Crystal record: Mg3CdSn2S6 (P4mm)

This crystal was modelled from Mg3CdSn2O6 (P4mm; itself made from SnO by substitution) by replacing O by S.

How was it computed?
We optimised the atoms and lattice with plane-wave r2SCAN+rVV10 in VASP, keeping the symmetry. We then ran the hybrid HSE06 (VASP) and TASK (VASP) on the result. For comparison we relaxed it with rev-vdW-DF2 (VASP).

Computing times, on virtual CPUs of a shared Intel Xeon server
Method | k-points | One run
r2SCAN+rVV10 (VASP) | 6×6×2 | 3.3 min on 4 CPUs
rev-vdW-DF2 (VASP) | 6×6×2 | 3.1 min on 2 CPUs
r2SCAN (VASP) | 6×6×2 | 7.1 min on 1 CPU
TASK (VASP) | 6×6×2 | 4.9 min on 2 CPUs
HSEsol (VASP) | 4×4×1 | 4.1 min on 8 CPUs
HSE06 (VASP) | 10×10×4 | 74 min on 16 CPUs
One run is the wall time to compute the 12-atom cell from scratch, at fixed geometry with those k-points, plus any analysis of its bands, orbitals and charges, which differs between methods. HSE06 (VASP) takes its exact exchange from every second k-point along each axis.

The cell's proportions changed by 29% as it relaxed. A machine-learned potential finds that this structure, once disturbed, distorts and gains at least 260 meV per atom. The formation energy's elemental references include the S8 molecule. TASK is a meta-GGA for band gaps, whose exchange depends strongly on the kinetic energy density, with LDA correlation. The density of states is a broadened average over interpolated bands, and can be 20% or more from the value at the Fermi level itself.

Where are the atoms?
data_Mg3CdSn2S6
_symmetry_space_group_name_H-M 'P4mm'
_symmetry_Int_Tables_number 99
_cell_length_a 4.911
_cell_length_b 4.911
_cell_length_c 12.245
_cell_angle_alpha 90
_cell_angle_beta 90
_cell_angle_gamma 90
loop_
_atom_site_label
_atom_site_fract_x
_atom_site_fract_y
_atom_site_fract_z
S1 0 0.5 0.9892
S2 0 0.5 0.3111
S3 0 0.5 0.6475
Mg1 0.5 0.5 0.2882
Mg2 0.5 0.5 0.6256
Mg3 0.5 0.5 0.967
Cd1 0 0 0.056
Sn1 0 0 0.416
Sn2 0 0 0.7513

What does the calculation predict?
Band gap (eV): r2SCAN+rVV10 gives 0.04, HSE06 gives 0.45, rev-vdW-DF2 gives 0.00, TASK gives 0.63
Formation energy (eV/atom): r2SCAN+rVV10 gives −0.808, rev-vdW-DF2 gives −0.760
Volume per atom (Å³): r2SCAN+rVV10 gives 24.61, rev-vdW-DF2 gives 24.35
Density of states within 0.4 eV of E_F (states/eV per atom): rev-vdW-DF2 gives 0.06